Computed properties of KLiCdS2 (P2/c)

This crystal was modelled from KAgCdS2 (P2/c) by replacing Ag by Li.

We optimised the atoms and lattice with plane-wave r2SCAN in our DFT code, keeping the symmetry. We then ran the hybrid HSE06 (our DFT code) on the result. For comparison we relaxed it with PBEsol (our DFT code).

Computing times, on virtual CPUs of a shared AMD EPYC server
Method | k-points | One run
r2SCAN (our DFT code) | 4×5×4 | 69 s on 1 CPU
PBEsol (our DFT code) | 4×5×4 | 38 s on 1 CPU
r2SCAN+rVV10 (VASP) | 4×5×4 | not given
LMBJ (VASP) | 4×5×4 | not given
HSE06 (our DFT code) | 2×3×2 | 38 s on 1 CPU
DSH+SOC (our DFT code) | 2×3×2 | 3.8 min on 2 CPUs
One run is the wall time to compute the 10-atom cell from scratch, at fixed geometry with those k-points, plus any analysis of its bands, orbitals and charges, which differs between methods. One run of DSH+SOC (our DFT code) leaves out the run for its permittivity.

A machine-learned potential finds that this structure, once disturbed, distorts and gains at least 80 meV per atom. The formation energy's elemental references include the S8 molecule.

The crystal is monoclinic (P2/c). Its primitive cell in JSON:
{"lattice_angstrom": [[7.2093, 0.0, 0.0353], [0.0, 5.6513, 0.0], [-1.6986, 0.0, 6.4261]], "species": ["S", "S", "S", "S", "K", "K", "Li", "Li", "Cd", "Cd"], "fractional": [[0.2777, 0.217, 0.939], [0.7223, 0.783, 0.061], [0.7223, 0.217, 0.561], [0.2777, 0.783, 0.439], [0.0, 0.2463, 0.25], [0.0, 0.7537, 0.75], [0.5, 0.5, 0.0], [0.5, 0.5, 0.5], [0.5, 0.9999, 0.25], [0.5, 0.0001, 0.75]]}

At 0 K, r2SCAN finds it unstable, with imaginary vibration at the zone centre (down to 137i cm⁻¹).

Property | r2SCAN | HSE06 | PBEsol
Band gap (eV) | 2.55 | 3.02 | 2.02
Formation energy (eV/atom) | −1.117 | n/a | −0.943
Volume per atom (Å³) | 26.22 | n/a | 25.35
Bulk modulus (GPa) | n/a | n/a | 15

In r2SCAN the gap is direct; the valence edge is mainly S p. The hybrid DSH+SOC in our DFT code disagrees on the band gap, giving 3.99 eV.